Relaxed structures: TaRuSb

In TaRuSb, a fraction x of the Ta atoms was replaced by Nb. Every composition used one cell of 12 atoms with 4 of these sites, and the atoms and the lattice relaxed.

TaRuSb (F-43m), relaxed in PBEsol (VASP):
{"group": "F-43m", "cell": {"a": 6.123}, "sites": [["Ru", "4c", 0.25, 0.25, 0.25], ["Sb", "4b", 0, 0, 0.5], ["Ta", "4a", 0, 0, 0]]}

TaNbRu2Sb2 (P-4m2), relaxed in PBEsol (VASP):
{"group": "P-4m2", "cell": {"a": 4.329, "c": 6.123}, "sites": [["Nb", "1a", 0, 0, 0], ["Ru", "2g", 0, 0.5, 0.7494], ["Sb", "1b", 0.5, 0.5, 0], ["Sb", "1d", 0, 0, 0.5], ["Ta", "1c", 0.5, 0.5, 0.5]]}

TaNbRu2Sb2 (P-4m2), relaxed in LDA (Quantum ESPRESSO):
{"group": "P-4m2", "cell": {"a": 4.304, "c": 6.087}, "sites": [["Nb", "1a", 0, 0, 0], ["Ru", "2g", 0, 0.5, 0.7492], ["Sb", "1b", 0.5, 0.5, 0], ["Sb", "1d", 0, 0, 0.5], ["Ta", "1c", 0.5, 0.5, 0.5]]}

NbRuSb (F-43m), relaxed in PBEsol (VASP):
{"group": "F-43m", "cell": {"a": 6.122}, "sites": [["Nb", "4a", 0, 0, 0], ["Ru", "4c", 0.25, 0.25, 0.25], ["Sb", "4b", 0, 0, 0.5]]}
